Relaxed structures: BaZn3Al4

In BaZn3Al4, one Al atom in 16 was replaced by Ga or Ge. All runs used one cell of 32 atoms, in which the atoms and the lattice relaxed.

BaZn3Al4 (P4/mmm), relaxed in PBEsol:
{"group": "P4/mmm", "cell": {"a": 4.345, "c": 8.373}, "sites": [["Al", "4i", 0, 0.5, 0.3284], ["Ba", "1a", 0, 0, 0], ["Zn", "1b", 0, 0, 0.5], ["Zn", "2h", 0.5, 0.5, 0.1525]]}

Ga substituting for Al in BaZn3Al4 (P4/mmm), 1 in 16, relaxed in r2SCAN:
32
Lattice="0 8.7383 0 -8.7514 0 0 4.3757 4.3691 8.4529" pbc="T T T"
Ba 0 0.009 0.012
Ba -4.376 4.371 0
Ba 0 4.36 0.012
Ba -4.376 8.737 0
Zn -6.548 2.185 1.318
Zn -2.203 2.185 1.318
Zn -6.561 6.554 1.309
Zn -2.19 6.554 1.309
Al -4.376 2.185 2.806
Ga 0 2.185 2.754
Al -6.548 4.382 2.795
Al -2.204 4.382 2.795
Al -4.376 6.554 2.793
Al 0 6.554 2.787
Al -6.548 8.725 2.795
Al -2.204 8.725 2.795
Zn -4.376 4.373 4.24
Zn 0 4.365 4.209
Zn -4.376 8.735 4.24
Zn 0 8.743 4.209
Al 0 10.923 5.642
Al -2.18 4.368 5.662
Al 2.18 4.368 5.662
Al -4.376 6.554 5.673
Al 0 6.554 5.658
Al -2.18 8.739 5.662
Al 2.18 8.739 5.662
Al -4.376 10.923 5.674
Zn -2.185 6.554 7.138
Zn 2.185 6.554 7.138
Zn -2.187 10.923 7.137
Zn 2.187 10.923 7.137

Ga substituting for Al in BaZn3Al4 (P4/mmm), 1 in 16, relaxed in PBEsol:
32
Lattice="0 8.6862 0 -8.6987 0 0 4.3494 4.3431 8.3642" pbc="T T T"
Ba 0 0.008 0.009
Ba -4.349 4.345 0.001
Ba 0 4.335 0.009
Ba -4.349 8.685 0.001
Zn -6.51 2.172 1.279
Zn -2.188 2.172 1.279
Zn -6.522 6.515 1.271
Zn -2.177 6.515 1.271
Ga 0 2.172 2.713
Al 0 6.515 2.743
Al -4.349 2.172 2.763
Al -6.51 4.354 2.752
Al -2.189 4.354 2.752
Al -4.349 6.515 2.751
Al -6.51 8.675 2.752
Al -2.189 8.675 2.752
Zn -4.349 4.346 4.197
Zn 0 4.337 4.163
Zn -4.349 8.683 4.197
Zn 0 8.692 4.163
Al -2.166 4.343 5.616
Al 2.166 4.343 5.616
Al -4.349 6.515 5.627
Al 0 6.515 5.611
Al -2.166 8.686 5.616
Al 2.166 8.686 5.616
Al -4.349 10.858 5.627
Al 0 10.858 5.598
Zn -2.171 6.515 7.089
Zn 2.171 6.515 7.089
Zn -2.173 10.858 7.087
Zn 2.173 10.858 7.087

Ge substituting for Al in BaZn3Al4 (P4/mmm), 1 in 16, relaxed in r2SCAN:
32
Lattice="0 8.7855 0 -8.7867 0 0 4.3933 4.3928 8.3955" pbc="T T T"
Ba 0 0.014 0.014
Ba 0 4.378 0.014
Zn -6.567 2.196 1.326
Zn -2.219 2.196 1.326
Zn -6.584 6.589 1.287
Zn -2.202 6.589 1.287
Ge 0 2.196 2.745
Al -4.393 2.196 2.802
Al -6.556 4.429 2.781
Al -2.231 4.429 2.781
Al -4.393 6.589 2.773
Al 0 6.589 2.753
Al -6.556 8.749 2.781
Al -2.231 8.749 2.781
Zn -4.393 4.399 4.224
Zn 0 4.407 4.172
Zn -4.393 8.779 4.224
Zn 0 8.772 4.172
Al -2.186 4.393 5.623
Al 2.186 4.393 5.623
Al -4.393 6.589 5.636
Al 0 6.589 5.62
Al -2.186 8.785 5.623
Al 2.186 8.785 5.623
Al -4.393 10.982 5.635
Al 0 10.982 5.581
Zn -2.197 6.589 7.09
Zn 2.197 6.589 7.09
Zn -2.196 10.982 7.077
Zn 2.196 10.982 7.077
Ba 0 4.395 8.393
Ba 0 8.783 8.393

Ge substituting for Al in BaZn3Al4 (P4/mmm), 1 in 16, relaxed in PBEsol:
32
Lattice="0 8.7174 0 -8.7229 0 0 4.3615 4.3587 8.3197" pbc="T T T"
Ba 0 0.013 0.011
Ba 0 4.346 0.011
Zn -6.521 2.179 1.286
Zn -2.202 2.179 1.286
Zn -6.537 6.538 1.252
Zn -2.186 6.538 1.252
Ge 0 2.179 2.705
Al -6.511 4.39 2.738
Al -2.212 4.39 2.738
Al -4.361 6.538 2.732
Al 0 6.538 2.71
Al -6.511 8.686 2.738
Al -2.212 8.686 2.738
Al -4.361 2.179 2.759
Zn 0 4.369 4.136
Zn 0 8.707 4.136
Zn -4.361 4.364 4.185
Zn -4.361 8.712 4.185
Al -2.17 4.361 5.588
Al 2.17 4.361 5.588
Al -4.361 6.538 5.602
Al 0 6.538 5.588
Al -2.17 8.715 5.588
Al 2.17 8.715 5.588
Al -4.361 10.897 5.601
Al 0 10.897 5.554
Zn -2.181 10.897 7.037
Zn 2.181 10.897 7.037
Zn -2.181 6.538 7.052
Zn 2.181 6.538 7.052
Ba 0 4.36 8.319
Ba 0 8.716 8.319
